Relaxed structures: BaSr2MgTe4

The Mg and Sr atoms of BaSr2MgTe4 were arranged in different patterns on the sites that they share. All patterns used one cell of 16 atoms with 6 of these sites, and the atoms and the lattice relaxed.

BaSr2MgTe4 (P2/m), P2/m order with 46% unlike pairs, relaxed in HSE06 (VASP):
{"group": "P2/m", "cell": {"a": 8.126, "b": 4.674, "c": 8.131, "beta": 109.55}, "sites": [["Ba", "1a", 0, 0, 0], ["Mg", "1e", 0.5, 0.5, 0], ["Sr", "1f", 0, 0.5, 0.5], ["Sr", "1g", 0.5, 0, 0.5], ["Te", "2m", 0.2778, 0, 0.7692], ["Te", "2n", 0.2672, 0.5, 0.2504]]}

BaSr2MgTe4 (P2/m), P2/m order with 46% unlike pairs, relaxed in PBEsol (GPAW):
{"group": "P2/m", "cell": {"a": 8.038, "b": 4.627, "c": 8.054, "beta": 109.57}, "sites": [["Ba", "1a", 0, 0, 0], ["Mg", "1e", 0.5, 0.5, 0], ["Sr", "1f", 0, 0.5, 0.5], ["Sr", "1g", 0.5, 0, 0.5], ["Te", "2m", 0.2773, 0, 0.7681], ["Te", "2n", 0.2676, 0.5, 0.2512]]}

BaSr2MgTe4 (P2/m), P2/m order with 46% unlike pairs, relaxed in r2SCAN (VASP):
{"group": "P2/m", "cell": {"a": 8.15, "b": 4.686, "c": 8.153, "beta": 109.54}, "sites": [["Ba", "1a", 0, 0, 0], ["Mg", "1e", 0.5, 0.5, 0], ["Sr", "1f", 0, 0.5, 0.5], ["Sr", "1g", 0.5, 0, 0.5], ["Te", "2m", 0.2768, 0, 0.768], ["Te", "2n", 0.2673, 0.5, 0.2507]]}

BaSr2MgTe4 (Cmmm), P2/m order with 62% unlike pairs, relaxed in HSE06 (VASP):
{"group": "Cmmm", "cell": {"a": 9.337, "b": 13.204, "c": 4.654}, "sites": [["Ba", "2a", 0, 0, 0], ["Mg", "2b", 0, 0.5, 0], ["Sr", "4f", 0.25, 0.25, 0.5], ["Te", "4h", 0.2203, 0.5, 0.5], ["Te", "4i", 0, 0.2646, 0]]}

BaSr2MgTe4 (Cmmm), P2/m order with 62% unlike pairs, relaxed in PBEsol (GPAW):
{"group": "Cmmm", "cell": {"a": 9.237, "b": 13.07, "c": 4.606}, "sites": [["Ba", "2a", 0, 0, 0], ["Mg", "2b", 0, 0.5, 0], ["Sr", "4f", 0.25, 0.25, 0.5], ["Te", "4h", 0.2203, 0.5, 0.5], ["Te", "4i", 0, 0.2645, 0]]}

BaSr2MgTe4 (Cmmm), P2/m order with 62% unlike pairs, relaxed in r2SCAN (VASP):
{"group": "Cmmm", "cell": {"a": 9.368, "b": 13.243, "c": 4.664}, "sites": [["Ba", "2a", 0, 0, 0], ["Mg", "2b", 0, 0.5, 0], ["Sr", "4f", 0.25, 0.25, 0.5], ["Te", "4h", 0.2207, 0.5, 0.5], ["Te", "4i", 0, 0.2644, 0]]}

BaSr2MgTe4 (P-1), relaxed in PBEsol (GPAW):
{"group": "P-1", "cell": {"a": 9.238, "b": 9.251, "c": 9.254, "alpha": 119.97, "beta": 119.89, "gamma": 90.02}, "sites": [["Ba", "1a", 0, 0, 0], ["Ba", "1g", 0, 0.5, 0.5], ["Mg", "1b", 0, 0, 0.5], ["Mg", "1f", 0.5, 0, 0.5], ["Sr", "1c", 0, 0.5, 0], ["Sr", "1d", 0.5, 0, 0], ["Sr", "1e", 0.5, 0.5, 0], ["Sr", "1h", 0.5, 0.5, 0.5], ["Te", "2i", 0.2453, 0.2454, 0.9814], ["Te", "2i", 0.2549, 0.7759, 0.5], ["Te", "2i", 0.2595, 0.2286, 0.5092], ["Te", "2i", 0.2687, 0.7595, 0.0282]]}

BaSr2MgTe4 (P-1), relaxed in r2SCAN (VASP):
{"group": "P-1", "cell": {"a": 9.356, "b": 9.374, "c": 9.378, "alpha": 60.02, "beta": 60.12, "gamma": 60.1}, "sites": [["Ba", "1a", 0, 0, 0], ["Ba", "1c", 0, 0.5, 0], ["Mg", "1b", 0, 0, 0.5], ["Mg", "1f", 0.5, 0, 0.5], ["Sr", "1d", 0.5, 0, 0], ["Sr", "1e", 0.5, 0.5, 0], ["Sr", "1g", 0, 0.5, 0.5], ["Sr", "1h", 0.5, 0.5, 0.5], ["Te", "2i", 0.2451, 0.7549, 0.2638], ["Te", "2i", 0.2547, 0.2246, 0.2754], ["Te", "2i", 0.2592, 0.7713, 0.7199], ["Te", "2i", 0.2685, 0.2403, 0.7315]]}

BaSr2MgTe4 (Imma), relaxed in PBEsol (GPAW):
{"group": "Imma", "cell": {"a": 9.262, "b": 9.271, "c": 13.146}, "sites": [["Ba", "4a", 0, 0, 0], ["Mg", "4d", 0.25, 0.25, 0.75], ["Sr", "4b", 0, 0, 0.5], ["Sr", "4c", 0.25, 0.25, 0.25], ["Te", "8h", 0, 0.0226, 0.7454], ["Te", "8i", 0.2407, 0.25, 0.5083]]}

BaSr2MgTe4 (Imma), relaxed in r2SCAN (VASP):
{"group": "Imma", "cell": {"a": 9.382, "b": 9.396, "c": 13.316}, "sites": [["Ba", "4a", 0, 0, 0], ["Mg", "4d", 0.25, 0.25, 0.75], ["Sr", "4b", 0, 0, 0.5], ["Sr", "4c", 0.25, 0.25, 0.25], ["Te", "8h", 0, 0.0222, 0.7456], ["Te", "8i", 0.241, 0.25, 0.5084]]}
